Relaxed structures: Cs2TeCl6

Hydrostatic pressure was applied to Cs2TeCl6. The atoms and the lattice relaxed at each pressure.

Cs2TeCl6 (Fm-3m), at 1 GPa, relaxed in PBEsol:
{"group": "Fm-3m", "cell": {"a": 10.194}, "sites": [["Cl", "24e", 0, 0, 0.249], ["Cs", "8c", 0.25, 0.25, 0.25], ["Te", "4a", 0, 0, 0]]}

Cs2TeCl6 (Fm-3m), at 2 GPa, relaxed in PBEsol:
{"group": "Fm-3m", "cell": {"a": 10.031}, "sites": [["Cl", "24e", 0, 0, 0.2524], ["Cs", "8c", 0.25, 0.25, 0.25], ["Te", "4a", 0, 0, 0]]}

Cs2TeCl6 (Fm-3m), at 3 GPa, relaxed in PBEsol:
{"group": "Fm-3m", "cell": {"a": 9.907}, "sites": [["Cl", "24e", 0, 0, 0.2549], ["Cs", "8c", 0.25, 0.25, 0.25], ["Te", "4a", 0, 0, 0]]}
